Relaxed structures: Ga5AlSb6

One point defect at a time was put into Ga5AlSb6: Ga-on-Sb antisite (site 3 of 6); Al interstitial. The perfect cell has 24 atoms. Its lattice was held, and the atoms relaxed.

A neutral Ga-on-Sb antisite (site 3 of 6) in Ga5AlSb6 (Pm), 24-atom cell, relaxed in r2SCAN:
24
Lattice="7.516 -4.3464 0.0034 -7.516 -4.3464 -0.0034 -0.0048 4.3464 -10.6248" pbc="T T T"
Ga 0.004 -4.331 -10.622
Ga 3.733 -2.173 -10.606
Ga 0.004 -0.015 -10.622
Sb -1.287 -2.173 -9.751
Sb -1.253 2.173 -9.757
Sb -5.005 -0.024 -9.738
Sb 2.511 0.024 -9.735
Ga 2.492 -4.34 -7.087
Ga -1.255 -2.173 -7.1
Ga 2.492 -0.007 -7.087
Ga -1.254 2.173 -7.104
Sb -2.51 -4.347 -6.199
Sb -6.266 -2.173 -6.189
Sb 1.244 -2.173 -6.165
Sb -2.51 0.001 -6.199
Ga 1.245 -6.52 -3.521
Al -2.558 -4.435 -3.536
Al 4.958 -4.258 -3.532
Ga 1.399 -2.173 -3.51
Sb 0.003 -4.335 -2.652
Sb 0.003 -0.012 -2.652
Sb -3.763 -2.173 -2.644
Ga 3.758 -2.173 -2.585
Ga 3.748 -2.173 -0.155

A neutral Ga-on-Sb antisite (site 3 of 6) in Ga5AlSb6 (Pm), 24-atom cell, relaxed in PBEsol:
24
Lattice="7.49 -4.3332 0.0095 -7.49 -4.3332 -0.0095 -0.0134 4.3332 -10.5837" pbc="T T T"
Ga 3.712 -2.167 -10.567
Sb -1.293 -2.167 -9.717
Sb -4.994 -0.025 -9.706
Sb 2.496 0.025 -9.697
Sb -1.256 2.167 -9.724
Ga 2.477 -4.325 -7.054
Ga -1.256 -2.167 -7.071
Ga 2.477 -0.008 -7.054
Ga -1.256 2.167 -7.079
Sb -2.506 -4.334 -6.176
Sb -6.25 -2.167 -6.168
Sb -2.506 0.001 -6.176
Sb 1.233 -2.167 -6.134
Ga 1.239 -6.5 -3.502
Al -2.555 -4.437 -3.514
Al 4.935 -4.23 -3.504
Ga 1.399 -2.167 -3.481
Sb 0 -4.315 -2.65
Sb -3.744 -2.167 -2.643
Ga 3.736 -2.167 -2.583
Sb 0 -0.018 -2.65
Ga 3.733 -2.167 -0.152
Ga 0.01 -8.65 -0.002
Ga 0.01 -4.349 -0.002

A neutral Al interstitial in Ga5AlSb6 (Pm), 24-atom cell, relaxed in r2SCAN:
25
Lattice="7.516 -4.3464 0.0034 -7.516 -4.3464 -0.0034 -0.0048 4.3464 -10.6248" pbc="T T T"
Ga -3.663 -2.195 -10.599
Ga 0.138 0 -10.615
Ga -3.663 2.195 -10.599
Sb -4.87 0 -9.753
Sb -1.159 -2.131 -9.735
Sb 2.614 0 -9.699
Sb -1.159 2.131 -9.735
Ga 0.038 -4.346 -7.968
Al -4.931 0 -7.057
Ga 2.606 0 -7.063
Ga -1.185 -2.108 -7.016
Ga -1.185 2.108 -7.016
Sb -2.436 -4.346 -6.129
Sb -6.155 -2.214 -6.133
Sb 1.361 -2.132 -6.13
Sb -2.46 0 -6.115
Al -2.394 -4.346 -3.465
Ga -6.147 -2.168 -3.488
Ga 1.369 -2.179 -3.484
Al -2.417 0 -3.469
Sb 0.109 0 -2.675
Sb 0.124 -4.346 -2.628
Sb -3.655 -2.176 -2.612
Sb 3.861 -2.17 -2.609
Ga -7.405 -4.346 -0.054

A neutral Al interstitial in Ga5AlSb6 (Pm), 24-atom cell, relaxed in PBEsol:
25
Lattice="7.49 -4.3332 0.0095 -7.49 -4.3332 -0.0095 -0.0134 4.3332 -10.5837" pbc="T T T"
Ga -3.66 -2.188 -10.556
Ga 0.127 0 -10.568
Ga -3.66 2.188 -10.556
Sb -1.162 -2.13 -9.697
Sb -4.866 0 -9.718
Sb 2.595 0 -9.659
Sb -1.162 2.13 -9.697
Ga 0.038 -4.333 -7.939
Ga -1.193 -2.097 -6.99
Al -4.905 0 -7.031
Ga 2.591 0 -7.032
Ga -1.193 2.097 -6.99
Sb -2.429 -4.333 -6.112
Sb -6.144 -2.202 -6.122
Sb 1.346 -2.131 -6.113
Sb -2.454 0 -6.077
Al -2.386 -4.333 -3.456
Ga -6.127 -2.153 -3.485
Ga 1.363 -2.18 -3.476
Al -2.412 0 -3.438
Sb 0.116 0 -2.682
Sb 0.121 -4.333 -2.613
Sb -3.648 -2.173 -2.602
Sb 3.842 -2.16 -2.592
Ga -7.379 -4.333 -0.076
